Relaxed structures: Cu3VO4

Hydrostatic pressure was applied to Cu3VO4. The atoms and the lattice relaxed at each pressure.

Cu3VO4 (I-42m), at 2 GPa, relaxed in PBE (VASP):
{"group": "I-42m", "cell": {"a": 4.567, "c": 8.998}, "sites": [["Cu", "2b", 0, 0, 0.5], ["Cu", "4d", 0, 0.5, 0.25], ["O", "8i", 0.2246, 0.2246, 0.1136], ["V", "2a", 0, 0, 0]]}

Cu3VO4 (I-42m), at 4 GPa, relaxed in PBE (VASP):
{"group": "I-42m", "cell": {"a": 4.546, "c": 8.946}, "sites": [["Cu", "2b", 0, 0, 0.5], ["Cu", "4d", 0, 0.5, 0.25], ["O", "8i", 0.2253, 0.2253, 0.114], ["V", "2a", 0, 0, 0]]}

Cu3VO4 (I-42m), at 6 GPa, relaxed in PBE (VASP):
{"group": "I-42m", "cell": {"a": 4.527, "c": 8.898}, "sites": [["Cu", "2b", 0, 0, 0.5], ["Cu", "4d", 0, 0.5, 0.25], ["O", "8i", 0.2261, 0.2261, 0.1143], ["V", "2a", 0, 0, 0]]}
